Relaxed structures: YAlN2

In YAlN2, one Y atom in 7 was replaced by Mg, Zn or Hg. All runs used one cell of 28 atoms, in which the atoms and the lattice relaxed.

YAlN2 (R-3m), relaxed in r2SCAN (VASP):
{"group": "R-3m", "cell": {"a": 3.201, "c": 15.424}, "sites": [["Al", "3b", 0, 0, 0.5], ["N", "6c", 0, 0, 0.2389], ["Y", "3a", 0, 0, 0]]}

Mg substituting for Y in YAlN2 (R-3m), 1 in 7, relaxed in r2SCAN (VASP):
{"group": "R-3", "cell": {"a": 8.385, "c": 15.346}, "sites": [["Al", "3b", 0, 0, 0.5], ["Al", "18f", 0.0474, 0.8174, 0.1646], ["Mg", "3a", 0, 0, 0], ["N", "6c", 0, 0, 0.2399], ["N", "18f", 0.0474, 0.8171, 0.9055], ["N", "18f", 0.0482, 0.8095, 0.4282], ["Y", "18f", 0.052, 0.8069, 0.6657]]}

Mg substituting for Y in YAlN2 (R-3m), 1 in 7, relaxed in PBEsol (VASP):
{"group": "R-3", "cell": {"a": 8.369, "c": 15.257}, "sites": [["Al", "3b", 0, 0, 0.5], ["Al", "18f", 0.0468, 0.2311, 0.1651], ["Mg", "3a", 0, 0, 0], ["N", "6c", 0, 0, 0.2407], ["N", "18f", 0.0474, 0.2313, 0.9055], ["N", "18f", 0.0484, 0.2386, 0.4278], ["Y", "18f", 0.052, 0.2449, 0.6656]]}

Zn substituting for Y in YAlN2 (R-3m), 1 in 7, spin-polarized, relaxed in r2SCAN (VASP):
{"group": "R-3", "cell": {"a": 8.369, "c": 15.4}, "sites": [["Al", "3b", 0, 0, 0.5], ["Al", "18f", 0.052, 0.8228, 0.1647], ["N", "6c", 0, 0, 0.2417], ["N", "18f", 0.0483, 0.8091, 0.4282], ["N", "18f", 0.0485, 0.82, 0.9041], ["Y", "18f", 0.053, 0.8067, 0.6656], ["Zn", "3a", 0, 0, 0]]}

Zn substituting for Y in YAlN2 (R-3m), 1 in 7, spin-polarized, relaxed in PBEsol (VASP):
{"group": "R-3", "cell": {"a": 8.347, "c": 15.306}, "sites": [["Al", "3b", 0, 0, 0.5], ["Al", "18f", 0.0501, 0.8199, 0.1653], ["N", "6c", 0, 0, 0.2424], ["N", "18f", 0.0481, 0.8179, 0.9038], ["N", "18f", 0.0485, 0.8097, 0.4277], ["Y", "18f", 0.0532, 0.8067, 0.6656], ["Zn", "3a", 0, 0, 0]]}

Hg substituting for Y in YAlN2 (R-3m), 1 in 7, spin-polarized, relaxed in r2SCAN (VASP):
{"group": "R-3", "cell": {"a": 8.395, "c": 15.596}, "sites": [["Al", "3b", 0, 0, 0.5], ["Al", "18f", 0.0526, 0.8195, 0.167], ["Hg", "3a", 0, 0, 0], ["N", "6c", 0, 0, 0.2428], ["N", "18f", 0.0478, 0.8102, 0.4269], ["N", "18f", 0.0491, 0.8118, 0.899], ["Y", "18f", 0.0524, 0.8076, 0.6659]]}

Hg substituting for Y in YAlN2 (R-3m), 1 in 7, spin-polarized, relaxed in PBEsol (VASP):
{"group": "R-3", "cell": {"a": 8.378, "c": 15.495}, "sites": [["Al", "3b", 0, 0, 0.5], ["Al", "18f", 0.0522, 0.8187, 0.1672], ["Hg", "3a", 0, 0, 0], ["N", "6c", 0, 0, 0.2433], ["N", "18f", 0.0477, 0.8104, 0.4265], ["N", "18f", 0.049, 0.811, 0.8992], ["Y", "18f", 0.0525, 0.8076, 0.666]]}
